Zn4HgO5 (I4/m)

This crystal was modelled from Cd4HgO5 (I4/m) by replacing Cd by Zn.

How was it computed?
PBEsol: plane-wave DFT (VASP), gave the structure
SevenNet-0: machine-learned potential, relaxed for itself

Computing times, on virtual CPUs of a shared AMD EPYC server
Method | k-points | One run
PBEsol (VASP) | 7×7×7 | not given
r2SCAN (Quantum ESPRESSO) | 7×7×7 | 6 min on 12 CPUs
HSE06 (VASP) | 4×4×4 | not given
SevenNet-0 | n/a | under 1 s on 1 CPU
One run is the wall time to compute the 10-atom cell from scratch, at fixed geometry with those k-points, plus any analysis of its bands, orbitals and charges, which differs between methods.

A machine-learned potential finds that this structure, once disturbed, distorts and gains at least 55 meV per atom. Optical values are for the mean permittivity over polarisations, from direct transitions, broadened by 0.1 eV or more, and lack excitons, local fields and phonons. They have a k-mesh of their own (10×10×10), which can leave them a few per cent off. In tests on transparent crystals, the index at 589 nm was typically 11% too high in PBEsol and 6% too high in r2SCAN. In tests on known crystals, the index and extinction at 193 nm were typically 0.1 off, and at times 0.6. The density of states is a broadened average over interpolated bands, and can be 20% or more from the value at the Fermi level itself.

Where are the atoms?
The crystal is tetragonal (I4/m). Its primitive cell in POSCAR format:
Zn4HgO5
1.0
-3.5144 3.5144 2.1734
3.5144 -3.5144 2.1734
3.5144 3.5144 -2.1734
O Zn Hg
5 4 1
Direct
0.5 0.5 0
0.1245 0.6727 0.7971
0.8755 0.3273 0.2029
0.3273 0.1245 0.4518
0.6727 0.8755 0.5482
0.1942 0.3915 0.5857
0.8058 0.6085 0.4143
0.6085 0.1942 0.8027
0.3915 0.8058 0.1973
0 0 0

What does the calculation predict?
Formation energy (eV/atom): PBEsol gives −1.088
Volume per atom (Å³): PBEsol gives 10.74, SevenNet-0 gives 11.29
Reflectance at 589 nm (%): PBEsol gives 23.9
Refractive index at 589 nm: PBEsol gives 2.83
Extinction coefficient at 193 nm: PBEsol gives 1.04
Bulk modulus (GPa): SevenNet-0 gives 126
Density of states at E_F (states/eV per atom): PBEsol gives 0.10

It has no band gap in PBEsol, and the states at the Fermi level are mainly O p.

What is known of its stability?
At 0 K, SevenNet-0 finds it unstable, with imaginary vibration at the zone centre (down to 89i cm⁻¹).